Relaxed structures: La4Pt3Au

One point defect at a time was put into La4Pt3Au: Au-on-La antisite (next to 2 Au and 4 Pt); Au vacancy. The perfect cell has 32 atoms. Its lattice was held, and the atoms relaxed.

La4Pt3Au (Pm-3m), relaxed in PBEsol:
{"group": "Pm-3m", "cell": {"a": 5.971}, "sites": [["Au", "1b", 0.5, 0.5, 0.5], ["La", "1a", 0, 0, 0], ["La", "3c", 0, 0.5, 0.5], ["Pt", "3d", 0, 0, 0.5]]}

La4Pt3Au (Pm-3m), relaxed in r2SCAN:
{"group": "Pm-3m", "cell": {"a": 6.054}, "sites": [["Au", "1b", 0.5, 0.5, 0.5], ["La", "1a", 0, 0, 0], ["La", "3c", 0, 0.5, 0.5], ["Pt", "3d", 0, 0, 0.5]]}

A neutral Au-on-La antisite (next to 2 Au and 4 Pt) in La4Pt3Au (Pm-3m), 32-atom cell, relaxed in PBEsol:
32
Lattice="5.971 5.971 5.971 -5.971 5.971 -5.971 -5.971 -5.971 5.971" pbc="T T T"
La -3.076 6.002 -2.994
La -0.061 0.033 0.026
Pt -5.989 2.985 0.005
La -2.987 2.988 0.016
La -0.061 5.937 0.026
Pt -3.046 5.975 -0.01
Pt -0.06 2.986 0.189
Pt -5.989 0.013 2.978
La -2.986 0.028 2.977
Pt -0.059 0.181 2.978
Au -8.833 2.989 2.978
La -5.791 2.985 2.977
Au -2.398 2.99 2.977
Au 0.358 2.97 2.982
Pt -0.061 5.764 2.978
La -2.988 5.949 2.977
La 2.894 5.945 2.977
La -0.022 8.95 2.978
Au 2.968 8.959 2.977
Pt -0.06 2.986 5.773
La -0.061 0.033 5.93
Pt -5.99 2.985 5.95
La -2.987 2.988 5.937
La 2.895 2.988 5.934
La -0.061 5.937 5.93
La -3.076 -2.983 5.992
Pt -3.046 0.001 5.964
Pt -3.046 5.976 5.964
Pt 2.925 5.972 5.961
Pt -0.019 -0.014 8.949
Au 2.968 2.989 8.948
La -0.022 2.985 8.951

A neutral Au vacancy in La4Pt3Au (Pm-3m), 32-atom cell, relaxed in PBEsol:
{"group": "Im-3m", "cell": {"a": 11.942}, "sites": [["Au", "6b", 0, 0, 0.5], ["La", "8c", 0.25, 0.25, 0.25], ["La", "12d", 0, 0.25, 0.5], ["La", "12e", 0, 0, 0.2472], ["Pt", "24h", 0, 0.2481, 0.2481]]}

A neutral Au vacancy in La4Pt3Au (Pm-3m), 32-atom cell, relaxed in r2SCAN:
{"group": "Im-3m", "cell": {"a": 12.108}, "sites": [["Au", "6b", 0, 0, 0.5], ["La", "8c", 0.25, 0.25, 0.25], ["La", "12d", 0, 0.25, 0.5], ["La", "12e", 0, 0, 0.2471], ["Pt", "24h", 0, 0.2481, 0.2481]]}
